Tetragonal NbMoRu2 from first principles

This crystal was modelled from TiMoRu2 (P4/mmm; itself made from NbRu by substitution) by replacing Ti by Nb.

The geometry is from PBE (VASP, 450 eV cutoff) under symmetry constraints. Values from the machine-learned potential PET-OMat-S follow a separate relaxation.

Computing times, on virtual CPUs of a shared server
Method | k-points | One run
PBE (VASP) | 12×12×6 | 2.6 min on 1 CPU
PET-OMat-S | n/a | under 1 s on 1 CPU
One run is the wall time to compute the 4-atom cell from scratch, at fixed geometry with those k-points, plus any analysis of its bands, orbitals and charges, which differs between methods.

The density of states is a broadened average over interpolated bands, and can be 20% or more from the value at the Fermi level itself. The Fermi velocity is from interpolated bands, which at times puts it 10 to 20% too low.

The crystal is tetragonal, P4/mmm (No. 123), with a = 2.879 Å, c = 7.436 Å. Its sites are Nb 1a (0, 0, 0); Mo 1b (0, 0, 1/2); Ru 2h (1/2, 1/2, 0.264).

At 0 K, PBE finds no imaginary vibration at the zone centre, though PET-OMat-S finds it unstable, with imaginary vibration in a supercell of 64 atoms (down to 107i cm⁻¹).

Property | PBE | PET-OMat-S
Formation energy (eV/atom) | −0.021 | −0.004
Volume per atom (Å³) | 15.40 | 15.51
Bulk modulus (GPa) | n/a | 234
Density of states at E_F (states/eV per atom) | 1.14 | n/a
Highest phonon at Γ (cm⁻¹) | 190 | 207
Mean Fermi velocity (10⁵ m/s) | 4.5 | n/a

It has no band gap in PBE, and the states at the Fermi level are mainly Ru d and Mo d.